Au2CoSiO4 (Pc)

The starting structure is that of Ag2ZnSiO4 (Pc), with Zn replaced by Co, and Ag replaced by Au.

VASP relaxed the atoms and the lattice in PBE+U, with PBE PAW potentials (O, Si, Co, Au), a 520 eV cutoff, Gaussian smearing of 0.05 eV, U = 3.32 eV on Co d and 5×4×4 k-points along the computed cell's own vectors. r2SCAN was run once at that geometry, with no U, from the same starting spins. The spins are collinear and spin–orbit coupling is left out, so no moment has an orbital part. An atom's moment is the part within a sphere round it, so the atoms' moments needn't add up to the cell's. In a test, such moments on V to Ni lay typically 0.2 to 0.4 μB from measured ordered moments. In a test, a search of spin orders like the one below ended with antiparallel spins for three in four known antiferromagnets, and with parallel ones for seven in eight ferromagnets.

Computing times, on virtual CPUs of a shared Intel Xeon server
Method | k-points | Work | Runs | Total CPU time
PBE+U (VASP) | 5×4×4 | 1 cell of 16 atoms, relaxed | 4 | 2.2 h
r2SCAN (VASP) | 5×4×4 | 1 cell of 16 atoms, fixed geometry | 1 | 57 min
A total includes any relaxation, mostly from another method's geometry, and further runs for band edges, spin states, other properties or references, whose cells and meshes can differ.

The atoms moved far, or the cell changed much in shape, as it relaxed. So its bonds may not be those of the starting structure. The PBE+U formation energy is against the pure elements, each relaxed by the same method but with no U on Co. It includes the fitted corrections of Wang et al. (2021) that the Materials Project uses: −0.687 eV for each O and −1.638 eV for each Co. In a test on known compounds, such values lay typically 0.05 eV per atom from measured enthalpies, and over 0.18 in one case of ten. It doesn't show whether the crystal is stable against other compounds.

The crystal is monoclinic, Pc (No. 7), with a = 5.826 Å, b = 6.258 Å, c = 8.636 Å, β = 131.5°. These and the sites are of the conventional cell, and the computed one has 16 atoms.

Element | Site | Position | Spin moment in PBE+U (μB) | Spin moment in r2SCAN (μB)
O | 2a | 0.6024, 0.7428, 0.2901 | 0.03 | 0.04
O | 2a | 0.3263, 0.2012, 0.9522 | 0.04 | 0.05
O | 2a | 0.1688, 0.4664, 0.1982 | 0.04 | 0.04
O | 2a | 0.0265, 0.1087, 0.5679 | 0.04 | 0.05
Si | 2a | 0.2839, 0.7207, 0.2515 | 0.01 | 0.01
Co | 2a | 0.0500, 0.2077, 0.0171 | 2.71 | 2.67
Au | 2a | 0.4123, 0.3360, 0.4907 | 0.02 | 0.02
Au | 2a | 0.7067, 0.1890, 0.2612 | 0.03 | 0.04

Net spin moment of the 16-atom cell: PBE+U gives 6.00 μB, r2SCAN gives 6.00 μB
Formation energy: PBE+U gives −1.470 eV/atom
Volume: PBE+U gives 14.74 Å³ per atom

In PBE+U the state given has parallel spins, and a gap at the computed k-points. Its spins started with sizes of 4 μB on Co. The crystal was first relaxed from a start with parallel spins, and one other pattern of signs was then tried at that geometry. The first state is the one given. The other had antiparallel spins that cancel, and lay within 1 meV per atom of Co of it, above or below. So small a difference leaves the true order open. The relaxation kept the symmetry of the atoms and their starting spins. Any distortions of under 0.02 Å were then averaged out.